Relaxed structures from a DFT study of Ir on Ge's site in GeSi (F-43m)

They can include metastable forms and reference structures, such as a clean host or a free molecule. Learned potentials proposed many of the starting structures, and made any amorphous part.

A periodic cell (Ge26IrSi27, charge -1), relaxed in r2SCAN:
54
Lattice="-8.3202 0 8.3202 0 8.3202 8.3202 -8.3202 8.3202 0" pbc="T T T"
Ge -2.744 0.033 2.746
Ge -8.331 5.607 2.74
Ge -2.746 5.486 2.754
Ge -8.271 11.036 2.774
Ge -5.463 8.286 2.86
Si -4.156 4.143 4.163
Si -6.912 6.911 4.186
Si -9.696 9.713 4.179
Ge -2.851 8.291 5.468
Ge -5.575 0.034 5.574
Ge -5.563 5.485 5.576
Ge -8.31 8.305 5.558
Ge -11.079 11.1 5.564
Si -6.953 4.079 6.948
Si -9.697 6.918 6.944
Si -4.172 6.914 6.92
Si -12.465 9.711 6.947
Si -6.934 9.715 6.94
Si -9.705 12.513 6.935
Ir -8.341 0.225 8.302
Ge -8.319 5.5 8.322
Ge -13.906 5.611 8.308
Ge -2.727 5.61 8.336
Ge -11.084 8.304 8.33
Ge -5.552 8.304 8.313
Ge -8.317 11.114 8.322
Ge -13.879 11.03 8.367
Si -9.552 15.413 9.59
Si -9.688 4.078 9.69
Si -12.458 6.912 9.727
Si -6.94 6.918 9.699
Si -9.701 9.715 9.704
Si -4.172 9.714 9.693
Si -12.47 12.495 9.703
Si -6.931 12.517 9.709
Si -15.203 9.487 9.776
Ge -8.327 8.304 11.086
Ge -11.087 11.106 11.092
Ge -5.556 11.101 11.08
Ge -13.86 13.868 11.1
Si -9.721 6.914 12.465
Si -12.478 9.736 12.482
Si -6.946 9.717 12.464
Si -15.256 12.499 12.497
Si -9.704 12.515 12.458
Si -12.483 15.276 12.478
Ge -8.376 11.061 13.846
Ge -8.305 5.609 13.91
Ge -13.867 11.106 13.875
Ge -11.103 13.875 13.858
Si -9.785 9.574 15.156
Si -12.499 12.513 15.259
Si -15.38 15.416 15.4
Ge -11.104 11.055 16.586

A periodic cell (Ge26IrSi27, charge -1, atomic moments summing to 1 μB), relaxed in r2SCAN:
54
Lattice="-8.3202 0 8.3202 0 8.3202 8.3202 -8.3202 8.3202 0" pbc="T T T"
Si -6.93 6.94 4.134
Si -9.698 9.713 4.149
Si -4.16 4.165 4.16
Ge -5.547 5.558 5.544
Ge -8.317 8.312 5.538
Ge -11.1 11.081 5.542
Ge -8.316 13.869 5.564
Si -6.929 4.157 6.928
Si -9.707 6.933 6.934
Si -4.136 6.941 6.927
Si -12.493 9.711 6.942
Si -6.929 9.703 6.931
Si -9.713 12.472 6.927
Ir -8.315 0.053 8.324
Ge -8.319 5.537 8.321
Ge -11.103 8.311 8.323
Ge -5.536 8.312 8.319
Ge -13.872 11.094 8.34
Ge -8.32 11.086 8.32
Ge -11.071 13.872 8.325
Ge -5.57 13.871 8.309
Si -9.581 15.277 9.589
Si -9.712 4.157 9.711
Si -12.508 6.941 9.71
Si -6.931 6.933 9.708
Si -15.301 9.66 9.669
Si -9.71 9.703 9.711
Si -4.146 9.711 9.701
Si -12.478 12.487 9.714
Si -6.929 12.476 9.711
Ge -11.039 16.633 11.043
Ge -11.098 5.558 11.092
Ge -8.321 8.312 11.104
Ge -13.883 8.359 11.079
Ge -16.62 11.098 11.091
Ge -11.098 11.088 11.102
Ge -5.544 11.082 11.096
Ge -13.857 13.87 11.103
Ge -8.33 13.869 11.075
Si -9.714 6.94 12.502
Si -12.479 9.695 12.482
Si -6.94 9.713 12.493
Si -15.245 12.487 12.482
Si -9.709 12.483 12.483
Si -12.477 15.278 12.483
Ge -11.077 8.359 13.882
Ge -13.859 11.088 13.862
Ge -8.341 11.091 13.876
Ge -11.1 13.866 13.861
Ge -13.92 16.632 13.919
Si -9.653 9.651 15.299
Si -12.476 12.483 15.251
Si -15.379 15.275 15.371
Ge -11.082 11.088 16.621

A periodic cell (Ge26IrSi27, charge +1), relaxed in r2SCAN:
54
Lattice="-8.3202 0 8.3202 0 8.3202 8.3202 -8.3202 8.3202 0" pbc="T T T"
Ge -2.77 2.756 0.027
Ge -5.554 5.54 0.015
Ge -2.795 0.027 2.776
Ge -0.04 2.76 2.756
Ge -8.315 5.543 2.772
Ge -2.793 5.552 2.771
Si -4.17 4.161 4.151
Si -6.94 6.941 4.152
Si -9.717 9.704 4.17
Ge -5.546 0.028 5.525
Ge -2.785 2.78 5.537
Ge -0.03 5.545 5.532
Ge -5.549 5.552 5.528
Ge -8.33 8.308 5.543
Ge -5.563 11.077 5.545
Ge -8.299 2.755 5.552
Si -6.937 4.172 6.919
Si -9.713 6.925 6.929
Si -4.17 6.941 6.92
Si -12.471 9.702 6.924
Si -6.947 9.696 6.93
Si -9.71 12.47 6.926
Ge -5.564 2.761 8.278
Ge -8.329 5.537 8.312
Ge -2.786 5.543 8.286
Ge -11.099 8.307 8.311
Ge -5.559 8.308 8.312
Ge -8.331 11.081 8.31
Ir -8.325 16.577 8.315
Si -15.318 9.652 9.643
Si -9.721 4.171 9.706
Si -12.49 6.941 9.701
Si -6.945 6.927 9.695
Si -9.712 9.695 9.694
Si -4.188 9.704 9.7
Si -12.494 12.459 9.714
Si -6.953 12.472 9.695
Si -9.705 15.271 9.689
Ge -5.563 5.534 11.078
Ge -13.886 8.324 11.075
Ge -8.329 8.308 11.081
Ge -11.094 11.075 11.081
Ge -5.559 11.103 11.083
Si -9.721 6.941 12.47
Si -12.488 9.715 12.475
Si -6.943 9.705 12.453
Si -15.25 12.459 12.466
Si -9.725 12.456 12.482
Si -12.488 15.213 12.474
Ge -11.089 8.324 13.872
Ge -11.095 13.849 13.868
Si -12.481 12.456 15.237
Si -9.654 9.647 15.308
Si -15.272 15.27 15.256

A periodic cell (Ge26IrSi27, charge -3), relaxed in r2SCAN:
54
Lattice="-8.3202 0 8.3202 0 8.3202 8.3202 -8.3202 8.3202 0" pbc="T T T"
Si -6.924 6.921 4.124
Si -9.685 9.715 4.133
Si -4.161 4.152 4.159
Ge -8.313 8.303 5.531
Ge -11.101 11.057 5.541
Ge -5.555 5.538 5.556
Ge -8.297 13.878 5.598
Si -6.932 4.12 6.935
Si -9.708 6.924 6.933
Si -4.123 6.923 6.924
Si -6.921 9.703 6.923
Si -9.722 12.47 6.919
Si -12.511 9.712 6.955
Ir -8.319 0.178 8.319
Ge -8.319 5.519 8.321
Ge -11.111 8.303 8.328
Ge -5.529 8.304 8.314
Ge -8.32 11.082 8.32
Ge -11.034 13.884 8.348
Ge -5.606 13.884 8.288
Ge -13.858 11.098 8.391
Si -9.474 15.303 9.492
Si -9.706 4.12 9.706
Si -12.521 6.924 9.714
Si -6.93 6.925 9.71
Si -15.278 9.659 9.7
Si -9.718 9.703 9.718
Si -4.128 9.71 9.689
Si -12.461 12.512 9.707
Si -6.921 12.474 9.719
Ge -8.349 13.878 11.043
Ge -10.993 16.612 11.001
Ge -11.089 5.538 11.081
Ge -8.326 8.304 11.11
Ge -13.88 8.361 11.084
Ge -16.573 11.104 11.107
Ge -11.11 11.091 11.115
Ge -5.542 11.058 11.096
Ge -13.844 13.871 11.115
Si -9.718 6.921 12.511
Si -12.481 9.671 12.481
Si -6.951 9.713 12.509
Si -15.251 12.511 12.499
Si -9.703 12.505 12.467
Si -12.478 15.319 12.483
Ge -11.111 13.866 13.849
Ge -11.084 8.359 13.872
Ge -13.846 11.092 13.851
Ge -8.385 11.095 13.86
Ge -13.963 16.613 13.964
Si -9.683 9.655 15.262
Si -12.493 12.507 15.259
Si -15.483 15.302 15.47
Ge -11.096 11.091 16.573

A periodic cell (Ge26IrSi27, charge -2, atomic moments summing to 0.5 μB), relaxed in r2SCAN:
54
Lattice="-8.3202 0 8.3202 0 8.3202 8.3202 -8.3202 8.3202 0" pbc="T T T"
Ge -11.025 8.323 2.712
Ge -2.751 5.502 2.753
Ge -5.503 8.315 2.814
Si -4.153 4.14 4.159
Si -6.911 6.91 4.157
Si -9.685 9.71 4.157
Ge -8.306 8.299 5.544
Ge -5.605 0.004 5.606
Ge -5.554 5.502 5.565
Ge -11.082 11.075 5.554
Si -6.939 4.089 6.94
Si -9.696 6.914 6.936
Si -4.146 6.912 6.919
Si -6.924 9.707 6.93
Si -9.706 12.493 6.926
Si -12.481 9.708 6.95
Ir -8.327 0.22 8.306
Ge -8.314 5.501 8.319
Ge -11.091 8.297 8.327
Ge -5.536 8.3 8.311
Ge -8.315 11.096 8.32
Ge -11.032 13.911 8.342
Ge -13.861 11.059 8.38
Si -9.506 15.37 9.536
Si -9.692 4.088 9.695
Si -12.482 6.911 9.72
Si -6.93 6.915 9.7
Si -15.226 9.573 9.747
Si -9.704 9.704 9.708
Si -4.146 9.71 9.687
Si -12.457 12.504 9.698
Si -6.922 12.496 9.711
Ge -8.337 13.907 11.047
Ge -8.321 8.298 11.094
Ge -16.575 11.065 11.103
Ge -11.094 11.095 11.098
Ge -5.546 11.077 11.084
Ge -13.845 13.867 11.106
Si -9.716 6.911 12.482
Si -12.476 9.704 12.478
Si -6.945 9.712 12.482
Si -15.251 12.506 12.497
Si -9.698 12.509 12.455
Si -12.475 15.297 12.479
Ge -11.13 8.316 13.821
Ge -8.379 11.075 13.847
Ge -11.102 13.867 13.849
Ge -13.854 11.098 13.86
Ge -16.614 13.906 13.913
Si -9.743 9.612 15.193
Si -12.495 12.51 15.257
Si -15.431 15.369 15.433
Ge -11.099 11.07 16.572
Ge -13.914 13.911 16.614

A periodic cell (Ge63IrSi64, charge -1), relaxed in r2SCAN:
128
Lattice="-11.0936 0 11.0936 0 11.0936 11.0936 -11.0936 11.0936 0" pbc="T T T"
Ge -2.726 0.014 2.727
Ge -11.1 8.377 2.733
Ge -2.754 5.498 2.753
Ge -5.532 8.298 2.773
Ge -11.056 13.801 2.756
Ge -8.226 11.078 2.87
Si -4.157 4.146 4.157
Si -6.931 6.922 4.162
Si -9.688 9.692 4.172
Si -12.476 12.482 4.165
Ge -5.549 0.006 5.545
Ge -5.547 5.529 5.547
Ge -2.772 8.299 5.533
Ge -11.086 11.084 5.545
Ge -5.55 11.089 5.544
Ge -8.319 8.297 5.564
Ge -13.863 13.862 5.553
Ge -8.316 13.871 5.555
Ge -11.089 16.642 5.554
Si -6.937 4.146 6.936
Si -9.707 6.907 6.945
Si -4.162 6.923 6.931
Si -12.473 9.702 6.933
Si -6.933 9.702 6.935
Si -15.249 12.474 6.939
Si -9.709 12.481 6.936
Si -12.481 15.257 6.936
Ge -2.872 11.086 8.22
Ge -8.34 5.498 8.339
Ge -11.094 8.304 8.323
Ge -5.558 8.3 8.322
Ge -13.863 11.081 8.325
Ge -8.323 11.089 8.322
Ge -16.637 13.861 8.325
Ge -11.092 13.871 8.325
Ge -5.56 13.872 8.312
Ge -13.861 16.644 8.326
Ge -8.368 0.015 8.366
Si -9.729 4.089 9.719
Si -12.477 6.915 9.71
Si -6.947 6.91 9.705
Si -15.255 9.702 9.714
Si -9.71 9.698 9.707
Si -4.165 9.7 9.689
Si -18.026 12.48 9.713
Si -12.48 12.48 9.707
Si -6.938 12.481 9.707
Si -15.253 15.256 9.706
Si -9.71 15.27 9.709
Si -12.484 18.053 9.702
Ir -11.113 0.225 11.075
Ge -11.096 5.509 11.092
Ge -13.865 8.304 11.094
Ge -8.325 8.305 11.092
Ge -19.46 8.381 11.087
Ge -2.718 8.39 11.1
Ge -16.643 11.084 11.102
Ge -11.095 11.089 11.093
Ge -5.546 11.086 11.085
Ge -19.442 13.794 11.13
Ge -13.863 13.871 11.095
Ge -8.325 13.872 11.091
Ge -16.635 16.641 11.099
Ge -11.094 16.664 11.094
Si -12.319 20.953 12.352
Si -12.466 4.089 12.46
Si -15.243 6.908 12.481
Si -9.714 6.915 12.473
Si -18.019 9.693 12.499
Si -12.481 9.698 12.477
Si -6.935 9.702 12.471
Si -20.748 12.278 12.549
Si -15.253 12.481 12.478
Si -9.709 12.481 12.478
Si -4.16 12.481 12.469
Si -18.037 15.237 12.48
Si -12.478 15.27 12.476
Si -6.934 15.258 12.478
Si -15.232 18.063 12.465
Si -9.702 18.051 12.486
Ge -11.095 8.305 13.862
Ge -5.542 8.325 13.865
Ge -13.867 11.089 13.863
Ge -8.326 11.082 13.86
Ge -16.633 13.87 13.872
Ge -11.097 13.871 13.861
Ge -5.55 13.861 13.86
Ge -19.412 16.633 13.868
Ge -8.325 16.641 13.861
Ge -13.861 16.667 13.859
Si -12.482 6.909 15.24
Si -12.481 12.481 15.248
Si -6.941 12.475 15.244
Si -20.8 15.242 15.248
Si -15.247 15.276 15.243
Si -12.467 18.06 15.232
Si -15.233 20.811 15.229
Si -15.253 9.702 15.252
Si -9.716 9.702 15.251
Si -17.987 12.492 15.294
Si -9.71 15.258 15.251
Si -18.03 18.033 15.251
Ge -8.323 8.325 16.645
Ge -11.102 11.087 16.64
Ge -13.876 13.871 16.626
Ge -8.326 13.862 16.634
Ge -16.643 16.649 16.638
Ge -11.104 16.647 16.628
Ge -13.867 19.419 16.632
Si -12.498 9.699 18.019
Si -15.3 12.493 17.98
Si -9.717 12.484 18.023
Si -18.038 15.276 18.034
Si -12.489 15.255 18.016
Si -15.257 18.036 18.023
Si -20.816 18.062 18.048
Si -18.052 20.811 18.048
Ge -11.143 13.826 19.407
Ge -13.875 16.638 19.406
Ge -19.422 16.667 19.42
Ge -16.649 19.419 19.414
Ge -11.088 8.387 19.463
Si -12.561 12.343 20.703
Si -15.259 15.251 20.793
Si -18.05 18.061 20.814
Si -20.939 20.954 20.952
Ge -13.863 13.818 22.138
Ge -16.651 16.646 22.178

A periodic cell (Ge63IrSi64, charge -2, atomic moments summing to 0.5 μB), relaxed in r2SCAN:
128
Lattice="-11.0936 0 11.0936 0 11.0936 11.0936 -11.0936 11.0936 0" pbc="T T T"
Ge -13.784 11.09 2.695
Ge -2.757 5.511 2.755
Si -9.693 9.7 4.147
Si -12.467 12.488 4.143
Si -4.158 4.153 4.158
Si -6.934 6.931 4.159
Ge -5.547 0.003 5.546
Ge -5.547 5.542 5.546
Ge -11.086 11.088 5.532
Ge -13.859 13.858 5.543
Ge -8.324 8.314 5.553
Si -6.936 4.153 6.935
Si -9.705 6.917 6.937
Si -4.159 6.931 6.934
Si -12.473 9.709 6.928
Si -6.928 9.707 6.929
Si -15.253 12.483 6.936
Si -9.708 12.479 6.929
Si -12.479 15.256 6.929
Ge -8.337 5.511 8.337
Ge -11.093 8.311 8.319
Ge -5.549 8.316 8.326
Ge -13.866 11.087 8.321
Ge -8.318 11.092 8.319
Ge -16.648 13.857 8.329
Ge -11.089 13.87 8.321
Ge -13.865 16.634 8.322
Si -9.722 4.102 9.718
Si -12.476 6.923 9.711
Si -6.938 6.919 9.702
Si -15.259 9.709 9.713
Si -9.706 9.703 9.706
Si -4.141 9.703 9.694
Si -18.048 12.485 9.72
Si -12.481 12.483 9.706
Si -6.929 12.479 9.708
Si -15.258 15.255 9.707
Si -9.709 15.269 9.709
Si -12.49 18.042 9.696
Ir -11.104 0.216 11.082
Ge -11.094 5.516 11.093
Ge -13.868 8.311 11.093
Ge -8.319 8.311 11.093
Ge -16.656 11.087 11.101
Ge -11.093 11.091 11.093
Ge -5.531 11.088 11.085
Ge -19.431 13.83 11.147
Ge -13.867 13.87 11.097
Ge -8.32 13.87 11.09
Ge -16.631 16.648 11.103
Ge -11.093 16.663 11.094
Ge -13.812 19.462 11.11
Si -12.284 20.909 12.308
Si -12.467 4.102 12.466
Si -15.25 6.918 12.482
Si -9.712 6.922 12.474
Si -18.045 9.701 12.492
Si -12.481 9.703 12.48
Si -6.928 9.71 12.471
Si -20.775 12.359 12.523
Si -15.259 12.479 12.478
Si -9.707 12.482 12.48
Si -4.137 12.485 12.464
Si -18.026 15.256 12.478
Si -12.479 15.27 12.478
Si -6.928 15.257 12.478
Si -9.697 18.043 12.49
Si -15.235 18.059 12.463
Ge -11.108 19.453 13.824
Ge -16.637 8.315 13.86
Ge -11.093 8.311 13.866
Ge -5.535 8.329 13.865
Ge -19.357 11.107 13.926
Ge -13.868 11.092 13.867
Ge -8.321 11.087 13.865
Ge -22.134 13.839 13.861
Ge -16.638 13.873 13.873
Ge -11.097 13.87 13.865
Ge -5.538 13.857 13.855
Ge -19.406 16.643 13.873
Ge -8.323 16.634 13.864
Ge -13.864 16.665 13.863
Si -12.484 6.918 15.247
Si -6.935 12.484 15.248
Si -15.246 15.268 15.245
Si -12.465 18.057 15.236
Si -15.219 20.825 15.219
Si -15.259 9.707 15.257
Si -9.714 9.709 15.258
Si -18 12.486 15.28
Si -12.479 12.479 15.256
Si -20.8 15.261 15.259
Si -9.71 15.257 15.258
Si -18.023 18.042 15.255
Ge -13.862 8.315 16.635
Ge -8.321 8.327 16.649
Ge -16.642 11.105 16.637
Ge -19.408 13.872 16.643
Ge -13.873 13.872 16.636
Ge -8.329 13.858 16.644
Ge -16.64 16.647 16.64
Ge -11.107 16.652 16.627
Ge -13.867 19.421 16.629
Ge -11.101 11.088 16.654
Ge -22.177 16.65 16.65
Si -12.493 9.702 18.04
Si -15.284 12.485 17.996
Si -9.72 12.487 18.044
Si -18.035 15.268 18.034
Si -12.482 15.265 18.016
Si -15.257 18.042 18.024
Si -20.816 18.057 18.042
Si -18.062 20.824 18.059
Ge -13.926 11.11 19.351
Ge -11.148 13.847 19.41
Ge -16.643 13.872 19.406
Ge -13.874 16.644 19.406
Ge -19.417 16.664 19.416
Ge -16.652 19.421 19.414
Ge -8.401 11.089 19.492
Ge -22.172 19.456 19.46
Si -12.522 12.39 20.742
Si -15.262 15.262 20.799
Si -18.045 18.058 20.815
Si -20.985 20.908 20.983
Ge -13.86 13.842 22.129
Ge -16.653 16.651 22.174
Ge -19.463 19.458 22.169

A periodic cell (Ge63IrSi64, atomic moments summing to 0.5 μB), relaxed in r2SCAN:
128
Lattice="-11.0936 0 11.0936 0 11.0936 11.0936 -11.0936 11.0936 0" pbc="T T T"
Ge -5.552 5.554 0
Ge -2.747 0.025 2.748
Ge -5.55 2.778 2.772
Ge -2.767 5.535 2.768
Ge -8.322 5.553 2.772
Ge -11.09 8.354 2.755
Ge -8.282 11.091 2.812
Ge -11.089 13.835 2.757
Si -4.16 4.161 4.159
Si -6.933 6.937 4.16
Si -9.697 9.709 4.167
Si -12.478 12.487 4.17
Ge -5.547 0.013 5.546
Ge -8.321 2.778 5.542
Ge -5.547 5.548 5.547
Ge -11.095 5.554 5.541
Ge -0.001 5.552 5.55
Ge -13.867 8.326 5.544
Ge -11.089 11.094 5.549
Ge -2.775 2.779 5.552
Ge -8.318 8.316 5.556
Si -6.934 4.161 6.933
Si -9.709 6.93 6.938
Si -4.161 6.937 6.933
Si -12.479 9.71 6.933
Si -6.932 9.712 6.934
Si -15.25 12.482 6.937
Si -9.706 12.487 6.935
Si -12.48 15.261 6.936
Ge -8.345 0.025 8.345
Ge -5.542 2.779 8.318
Ge -8.326 5.534 8.325
Ge -2.772 5.554 8.321
Ge -16.643 8.325 8.32
Ge -11.095 8.319 8.322
Ge -5.552 8.317 8.321
Ge -13.864 11.092 8.323
Ge -8.322 11.095 8.322
Ge -11.092 13.873 8.322
Si -9.716 4.141 9.711
Si -12.48 6.931 9.707
Si -6.94 6.931 9.708
Si -15.254 9.71 9.708
Si -9.708 9.708 9.708
Si -4.164 9.713 9.698
Si -18.018 12.486 9.709
Si -12.48 12.486 9.707
Si -6.936 12.487 9.706
Si -15.251 15.26 9.706
Si -9.707 15.265 9.707
Si -12.48 18.04 9.706
Ir -11.105 0.093 11.083
Ge -11.095 5.538 11.092
Ge -5.544 5.552 11.091
Ge -13.866 8.319 11.092
Ge -8.322 8.319 11.095
Ge -19.436 8.356 11.099
Ge -2.743 8.364 11.088
Ge -16.638 11.093 11.098
Ge -11.094 11.096 11.093
Ge -5.55 11.095 11.089
Ge -19.434 13.832 11.096
Ge -2.766 13.846 11.083
Ge -13.865 13.872 11.094
Ge -8.323 13.873 11.093
Ge -11.093 16.652 11.094
Si -12.386 20.893 12.406
Si -12.475 4.14 12.472
Si -15.248 6.93 12.478
Si -9.709 6.93 12.478
Si -18.021 9.709 12.489
Si -12.479 9.708 12.478
Si -6.934 9.71 12.477
Si -20.8 12.368 12.486
Si -15.252 12.487 12.481
Si -9.708 12.486 12.479
Si -4.166 12.487 12.474
Si -18.035 15.246 12.482
Si -12.481 15.265 12.479
Si -6.935 15.261 12.48
Si -15.241 18.049 12.479
Si -9.706 18.041 12.482
Ge -8.32 5.545 13.867
Ge -16.632 8.316 13.868
Ge -11.092 8.319 13.864
Ge -5.546 8.325 13.866
Ge -13.866 11.095 13.865
Ge -8.323 11.092 13.864
Ge -16.639 13.871 13.869
Ge -11.095 13.874 13.864
Ge -13.866 16.653 13.866
Si -12.479 6.931 15.247
Si -6.938 12.482 15.248
Si -20.799 15.248 15.247
Si -12.479 18.046 15.243
Si -15.242 20.803 15.24
Si -15.253 9.712 15.254
Si -9.709 9.71 15.253
Si -18.01 12.49 15.27
Si -12.481 12.487 15.251
Si -15.253 15.265 15.252
Si -9.708 15.261 15.251
Si -18.029 18.031 15.253
Ge -13.867 8.316 16.634
Ge -8.321 8.325 16.642
Ge -16.642 11.098 16.638
Ge -11.098 11.094 16.638
Ge -19.412 13.871 16.641
Ge -13.869 13.872 16.638
Ge -16.641 16.648 16.639
Si -12.489 9.712 18.022
Si -15.275 12.491 18.006
Si -9.712 12.488 18.02
Si -18.029 15.264 18.026
Si -12.484 15.256 18.026
Si -20.802 18.048 18.039
Si -15.254 18.032 18.025
Si -18.04 20.803 18.039
Ge -11.098 8.362 19.441
Ge -13.908 11.096 19.372
Ge -11.105 13.848 19.417
Ge -16.643 13.872 19.411
Ge -13.869 16.641 19.411
Ge -19.415 16.653 19.415
Si -12.496 12.402 20.779
Si -15.253 15.254 20.796
Si -18.038 18.046 20.801
Si -20.878 20.893 20.891

A periodic cell (Ge63IrSi64, charge -1), relaxed in r2SCAN:
128
Lattice="-11.0936 0 11.0936 0 11.0936 11.0936 -11.0936 11.0936 0" pbc="T T T"
Ge -8.361 8.36 0.004
Ge -2.759 5.518 2.76
Ge -11.096 8.327 2.77
Ge -5.538 8.306 2.776
Ge -8.293 11.088 2.802
Si -12.473 12.472 4.15
Si -4.155 4.148 4.157
Si -6.93 6.92 4.163
Si -9.695 9.691 4.164
Ge -5.544 5.534 5.548
Ge -2.77 8.31 5.544
Ge -11.087 11.089 5.542
Ge -5.554 11.089 5.539
Ge -13.863 13.854 5.543
Ge -8.322 13.871 5.547
Ge -8.315 8.308 5.558
Ge -11.089 16.642 5.55
Si -6.935 4.149 6.937
Si -9.703 6.916 6.938
Si -4.158 6.923 6.934
Si -12.474 9.702 6.93
Si -6.928 9.7 6.937
Si -15.251 12.47 6.934
Si -9.707 12.478 6.933
Si -12.479 15.248 6.931
Ge -8.329 5.522 8.335
Ge -11.092 8.312 8.32
Ge -5.541 8.315 8.326
Ge -13.865 11.082 8.322
Ge -8.319 11.091 8.32
Ge -16.641 13.857 8.321
Ge -11.092 13.868 8.323
Ge -13.863 16.635 8.323
Ge -8.375 -0.001 8.374
Si -9.718 4.118 9.713
Si -12.478 6.922 9.708
Si -6.932 6.921 9.705
Si -15.259 9.704 9.713
Si -9.706 9.701 9.706
Si -4.146 9.707 9.703
Si -18.035 12.48 9.711
Si -12.481 12.476 9.706
Si -6.932 12.48 9.705
Si -15.256 15.25 9.709
Si -9.71 15.262 9.709
Si -12.486 18.039 9.706
Ir -11.175 0.141 11.071
Ge -11.094 5.527 11.091
Ge -13.869 8.311 11.094
Ge -8.32 8.313 11.092
Ge -16.649 11.091 11.1
Ge -11.094 11.09 11.093
Ge -5.54 11.094 11.088
Ge -19.441 13.823 11.12
Ge -13.864 13.868 11.095
Ge -8.322 13.868 11.091
Ge -16.639 16.64 11.101
Ge -11.093 16.656 11.096
Ge -13.825 19.453 11.108
Si -12.326 20.863 12.39
Si -12.472 4.118 12.464
Si -15.249 6.915 12.482
Si -9.709 6.922 12.476
Si -18.026 9.693 12.493
Si -12.482 9.7 12.479
Si -6.929 9.704 12.474
Si -20.806 12.331 12.452
Si -15.255 12.479 12.478
Si -9.705 12.477 12.479
Si -4.138 12.473 12.467
Si -18.034 15.241 12.473
Si -6.925 15.244 12.479
Si -12.479 15.263 12.478
Si -15.24 18.046 12.466
Si -9.699 18.03 12.494
Ge -22.164 13.815 13.832
Ge -13.813 22.172 13.819
Ge -11.095 8.312 13.865
Ge -13.869 11.091 13.865
Ge -8.322 11.085 13.866
Ge -16.641 13.872 13.865
Ge -11.096 13.868 13.863
Ge -5.534 13.851 13.86
Ge -19.412 16.634 13.866
Ge -8.315 16.627 13.866
Ge -13.867 16.658 13.861
Ge -16.634 19.416 13.866
Si -12.482 6.918 15.249
Si -6.93 12.471 15.248
Si -20.806 15.239 15.241
Si -15.257 15.268 15.241
Si -12.474 18.034 15.249
Si -15.233 20.811 15.232
Si -15.251 9.7 15.254
Si -9.715 9.705 15.256
Si -18.019 12.488 15.261
Si -12.481 12.479 15.251
Si -9.706 15.246 15.256
Si -18.033 18.034 15.254
Ge -11.1 11.095 16.646
Ge -13.875 13.878 16.623
Ge -8.318 13.855 16.64
Ge -16.645 16.648 16.638
Ge -11.096 16.645 16.632
Ge -13.868 19.417 16.634
Ge -16.642 22.177 16.641
Ge -8.326 8.328 16.651
Si -12.491 9.704 18.03
Si -15.283 12.496 17.993
Si -9.713 12.482 18.034
Si -18.042 15.27 18.027
Si -12.488 15.268 18.004
Si -15.262 18.038 18.027
Si -20.819 18.057 18.05
Si -18.055 20.817 18.053
Ge -13.914 11.106 19.361
Ge -16.653 13.877 19.403
Ge -11.121 13.872 19.39
Ge -13.873 16.644 19.405
Ge -19.424 16.662 19.418
Ge -16.654 19.42 19.418
Ge -11.095 8.377 19.467
Si -12.502 12.442 20.723
Si -15.264 15.259 20.792
Si -18.052 18.052 20.815
Si -20.932 20.931 20.963
Ge -13.861 13.85 22.147
Ge -16.651 16.647 22.18
